Relaxed structures: Ge2Sb2Te5

Films of Ge2Sb2Te5 with (010) faces were cut to different thicknesses. Each has the bulk's composition, and bare surfaces. Indices refer to the conventional cell of the ordered crystal (Cm). On the tetragonal axes of the simpler crystal in which Ge and Sb aren't told apart, (010) is of the type {001}. The in-plane lattice was held at the bulk's, and all atoms relaxed.

The (010) surface of Ge2Sb2Te5 (Cm), 6.0 Å film, relaxed in PBEsol (GPAW):
18
Lattice="9.5139 -0.0105 0 -0.0567 9.418 0 0 0 16.0054" pbc="T T F"
Te 0.952 6.719 6.253
Te 8.458 2.712 6.491
Te 4.717 4.689 6.472
Te 2.836 0.906 6.567
Te 6.536 8.56 6.559
Sb 1.736 3.826 6.675
Sb 7.703 5.736 6.67
Ge 3.785 7.338 6.81
Ge 0.08 9.387 6.842
Ge 8.571 2.624 9.195
Ge 4.865 4.673 9.164
Sb 2.975 1.033 9.335
Sb 6.465 8.53 9.331
Te 1.807 3.856 9.447
Te 7.565 5.61 9.439
Te 3.673 7.427 9.514
Te 9.446 9.393 9.533
Te 5.738 2.005 9.753

The (010) surface of Ge2Sb2Te5 (Cm), 9.0 Å film, relaxed in PBEsol (GPAW):
27
Lattice="9.5139 -0.0105 0 -0.0567 9.418 0 0 0 19.0108" pbc="T T F"
Te 0.908 6.726 6.216
Te 2.749 0.897 6.514
Te 6.509 8.51 6.537
Sb 1.659 3.632 6.563
Te 4.668 4.713 6.644
Sb 7.643 5.853 6.55
Te 8.452 2.816 6.71
Ge 3.87 7.279 6.71
Ge 0.13 9.333 6.711
Sb 3.04 1.076 9.505
Te 5.761 2.002 9.505
Ge 8.76 2.673 9.505
Te 1.835 3.924 9.505
Ge 4.9 4.714 9.505
Te 7.605 5.623 9.505
Te 3.653 7.474 9.505
Sb 6.516 8.52 9.505
Te -0.046 9.387 9.505
Te 8.452 2.816 12.301
Ge 3.87 7.279 12.301
Ge 0.13 9.333 12.3
Sb 1.659 3.632 12.448
Te 4.668 4.713 12.367
Te 2.749 0.897 12.497
Sb 7.643 5.853 12.461
Te 6.509 8.51 12.473
Te 0.908 6.726 12.794

The (010) surface of Ge2Sb2Te5 (Cm), 12.0 Å film, relaxed in PBEsol (GPAW):
36
Lattice="9.5139 -0.0105 0 -0.0567 9.418 0 0 0 22.0162" pbc="T T F"
Te 0.937 6.719 6.231
Te 2.799 0.905 6.463
Te 8.476 2.708 6.497
Te 4.703 4.717 6.476
Te 6.532 8.524 6.457
Sb 1.698 3.789 6.613
Sb 7.676 5.748 6.612
Ge 3.802 7.323 6.791
Ge 0.082 9.397 6.815
Ge 4.874 4.7 9.228
Sb 2.987 1.051 9.285
Ge 8.622 2.624 9.272
Sb 6.472 8.531 9.285
Te 1.81 3.851 9.435
Te 7.556 5.613 9.43
Te 3.686 7.447 9.535
Te -0.057 9.401 9.548
Te 5.738 1.988 9.666
Te 0.953 6.703 12.35
Te 8.471 2.732 12.481
Te 4.728 4.687 12.468
Te 2.828 0.909 12.586
Te 6.538 8.555 12.581
Sb 1.743 3.827 12.731
Sb 7.716 5.755 12.732
Ge 3.837 7.338 12.745
Ge 0.088 9.414 12.788
Ge 8.587 2.609 15.225
Ge 4.868 4.683 15.201
Sb 2.948 1.044 15.404
Sb 6.427 8.493 15.403
Te 9.488 0.002 15.54
Te 3.69 7.422 15.519
Te 1.803 3.82 15.559
Te 7.527 5.609 15.553
Te 5.722 2.004 15.785
